Relaxed structures: Ba2CuO2Cl

A uniaxial stress strained Ba2CuO2Cl along [0001]. Positive strain is tensile. The atoms and the rest of the lattice relaxed, so that the only stress is the imposed one.

Ba2CuO2Cl (R-3m), relaxed in AM05 (SIESTA):
{"group": "R-3m", "cell": {"a": 4.259, "c": 28.52}, "sites": [["Ba", "6c", 0, 0, 0.2547], ["Cl", "3a", 0, 0, 0], ["Cu", "3b", 0, 0, 0.5], ["O", "6c", 0, 0, 0.4369]]}

Ba2CuO2Cl (R-3m), +0.5% uniaxial strain along [0001], relaxed in PBEsol (VASP):
{"group": "R-3m", "cell": {"a": 4.226, "c": 28.262}, "sites": [["Ba", "6c", 0, 0, 0.255], ["Cl", "3a", 0, 0, 0], ["Cu", "3b", 0, 0, 0.5], ["O", "6c", 0, 0, 0.4366]]}

Ba2CuO2Cl (R-3m), +1% uniaxial strain along [0001], relaxed in PBEsol (VASP):
{"group": "R-3m", "cell": {"a": 4.22, "c": 28.403}, "sites": [["Ba", "6c", 0, 0, 0.255], ["Cl", "3a", 0, 0, 0], ["Cu", "3b", 0, 0, 0.5], ["O", "6c", 0, 0, 0.4369]]}

Ba2CuO2Cl (R-3m), +1.5% uniaxial strain along [0001], relaxed in PBEsol (VASP) (doubtful):
{"group": "R-3m", "cell": {"a": 4.213, "c": 28.543}, "sites": [["Ba", "6c", 0, 0, 0.2549], ["Cl", "3a", 0, 0, 0], ["Cu", "3b", 0, 0, 0.5], ["O", "6c", 0, 0, 0.4371]]}

Ba2CuO2Cl (R-3m), +1.5% uniaxial strain along [0001], relaxed in AM05 (SIESTA):
{"group": "R-3m", "cell": {"a": 4.241, "c": 28.951}, "sites": [["Ba", "6c", 0, 0, 0.2545], ["Cl", "3a", 0, 0, 0], ["Cu", "3b", 0, 0, 0.5], ["O", "6c", 0, 0, 0.4377]]}

Ba2CuO2Cl (R-3m), +1.5% uniaxial strain along [0001], other dimensions held, relaxed in PBEsol (VASP):
{"group": "R-3m", "cell": {"a": 4.232, "c": 28.543}, "sites": [["Ba", "6c", 0, 0, 0.2547], ["Cl", "3a", 0, 0, 0], ["Cu", "3b", 0, 0, 0.5], ["O", "6c", 0, 0, 0.4371]]}
